Relaxed structures: Mg2SnS2Te

In Mg2SnS2Te, every Sn atom was replaced by Zn or Cd. Each began in the structure of Mg2SnS2Te, and the atoms and the lattice relaxed within its symmetry.

Mg2ZnS2Te (P3m1), unstable to distortion according to a learned potential, relaxed in r2SCAN (VASP):
{"group": "P3m1", "cell": {"a": 3.821, "c": 9.383}, "sites": [["Mg", "1a", 0, 0, 0.007], ["Mg", "1c", "2/3", "1/3", 0.6944], ["S", "1b", "1/3", "2/3", 0.8414], ["S", "1c", "2/3", "1/3", 0.1552], ["Te", "1a", 0, 0, 0.4881], ["Zn", "1b", "1/3", "2/3", 0.3138]]}

Mg2ZnS2Te (P3m1), unstable to distortion according to a learned potential, relaxed in PBEsol (GPAW):
{"group": "P3m1", "cell": {"a": 3.78, "c": 9.376}, "sites": [["Mg", "1a", 0, 0, 0.0065], ["Mg", "1c", "2/3", "1/3", 0.6945], ["S", "1b", "1/3", "2/3", 0.8433], ["S", "1c", "2/3", "1/3", 0.1585], ["Te", "1a", 0, 0, 0.4874], ["Zn", "1b", "1/3", "2/3", 0.3097]]}

Mg2CdS2Te (P3m1), relaxed in PBEsol (GPAW):
{"group": "P3m1", "cell": {"a": 3.867, "c": 9.585}, "sites": [["Cd", "1b", "1/3", "2/3", 0.3102], ["Mg", "1a", 0, 0, 0.0001], ["Mg", "1c", "2/3", "1/3", 0.6986], ["S", "1b", "1/3", "2/3", 0.843], ["S", "1c", "2/3", "1/3", 0.144], ["Te", "1a", 0, 0, 0.5041]]}

Mg2ZnS2Te (P3m1), held on the lattice of Mg2SnS2Te, relaxed in r2SCAN (VASP):
{"group": "P3m1", "cell": {"a": 3.962, "c": 10.024}, "sites": [["Mg", "1a", 0, 0, 0.0275], ["Mg", "1c", "2/3", "1/3", 0.7118], ["S", "1b", "1/3", "2/3", 0.8198], ["S", "1c", "2/3", "1/3", 0.1347], ["Te", "1a", 0, 0, 0.4703], ["Zn", "1b", "1/3", "2/3", 0.3359]]}

Mg2ZnS2Te (P3m1), held on the lattice of Mg2SnS2Te, relaxed in PBEsol (GPAW):
{"group": "P3m1", "cell": {"a": 3.936, "c": 9.897}, "sites": [["Mg", "1a", 0, 0, 0.0176], ["Mg", "1c", "2/3", "1/3", 0.7029], ["S", "1b", "1/3", "2/3", 0.8323], ["S", "1c", "2/3", "1/3", 0.1483], ["Te", "1a", 0, 0, 0.4768], ["Zn", "1b", "1/3", "2/3", 0.3222]]}
